SrGeTeS6 (P-31m)

This crystal was modelled from SrGeTeO6 (P312) by replacing O by S, then rearranging the Ge and Te atoms into a pattern of space group P-31m.

We optimised the atoms and lattice with plane-wave r2SCAN in VASP, keeping the symmetry. For comparison we relaxed it with PBE (Quantum ESPRESSO) and the machine-learned potential PET-OMAD-S.

Computing times, on virtual CPUs of a shared server
Method | k-points | One run
r2SCAN (VASP) | 6×6×3 | not given
r2SCAN (GPAW) | 6×6×3 | 12 min on 8 CPUs
PBE (Quantum ESPRESSO) | 6×6×3 | not given
SCAN (VASP) | 6×6×3 | not given
PET-OMAD-S | n/a | under 1 s on 1 CPU
One run is the wall time to compute the 18-atom cell from scratch, at fixed geometry with those k-points, plus any analysis of its bands, orbitals and charges, which differs between methods.

The density of states is a broadened average over interpolated bands, and can be 20% or more from the value at the Fermi level itself. The orbitals' densities at the program's own Fermi level add up to more than the r2SCAN density of states. Two such values in three are over 10% too low, and some by half. The formation energy's elemental references include the S8 molecule.

Trigonal, P-31m (No. 162), with a = 6.289 Å, c = 13.138 Å
S 6k (0, 0.6079, 0.1081), 6k (0, 0.3829, 0.3789)
Ge 2c (1/3, 2/3, 0)
Te 2d (1/3, 2/3, 1/2)
Sr 2e (0, 0, 0.2276)

Method | Formation energy (eV/atom) | Volume per atom (Å³) | Density of states within 0.4 eV of E_F (states/eV per atom)
r2SCAN | −0.381 | 25.00 | 0.59
PBE | −0.286 | 25.63 | 0.65
PET-OMAD-S | −0.338 | 24.33 | n/a

It has no band gap in r2SCAN, and the states at the Fermi level are mainly S p.

At 0 K, PET-OMAD-S finds it unstable, with imaginary vibration at the zone centre (down to 37i cm⁻¹). In r2SCAN another ordering, of space group P312, lies 85 meV/atom lower.